Relaxed structures: Ag2PdSn

Films of Ag2PdSn with (010) faces were cut to different thicknesses. Each has the bulk's composition, and bare surfaces. Indices refer to the conventional cell of the ordered crystal (P21/m). The in-plane lattice was held at the bulk's, and all atoms relaxed.

The (010) surface of Ag2PdSn (P21/m), 4.7 Å film, relaxed in PBEsol (GPAW):
8
Lattice="6.0214 -0.0132 0 -0.0391 4.8762 0 0 0 15.3463" pbc="T T F"
Sn 1.625 1.376 6.41
Ag 4.6 1.376 6.382
Ag -0.015 3.834 6.501
Pd 2.969 3.777 6.698
Pd 3.013 1.086 8.649
Ag 5.998 1.029 8.845
Sn 4.357 3.487 8.937
Ag 1.382 3.487 8.965

The (010) surface of Ag2PdSn (P21/m), 7.0 Å film, relaxed in PBEsol (GPAW):
12
Lattice="6.0214 -0.0132 0 -0.0391 4.8762 0 0 0 17.6926" pbc="T T F"
Sn 1.672 1.484 6.412
Ag 4.573 1.488 6.44
Ag -0.029 3.969 6.433
Pd 2.975 3.916 6.619
Ag 0.004 0.919 8.846
Pd 2.951 0.978 8.846
Ag 1.368 3.371 8.846
Sn 4.348 3.405 8.846
Pd 2.975 3.916 11.074
Sn 1.672 1.484 11.281
Ag 4.573 1.488 11.253
Ag -0.029 3.969 11.26

The (010) surface of Ag2PdSn (P21/m), 9.4 Å film, relaxed in PBEsol (GPAW):
16
Lattice="6.0214 -0.0132 0 -0.0391 4.8762 0 0 0 20.0389" pbc="T T F"
Sn 1.657 1.317 6.353
Ag 4.554 1.317 6.417
Ag -0.016 3.77 6.517
Pd 2.936 3.731 6.655
Ag 0.011 0.854 8.753
Pd 2.969 0.884 8.778
Ag 1.39 3.324 8.946
Sn 4.321 3.352 8.886
Ag 4.592 1.539 11.093
Sn 1.662 1.511 11.153
Pd 3.013 3.979 11.261
Ag 5.971 4.009 11.286
Pd 3.046 1.132 13.383
Ag 5.998 1.093 13.522
Ag 1.429 3.546 13.622
Sn 4.325 3.546 13.686
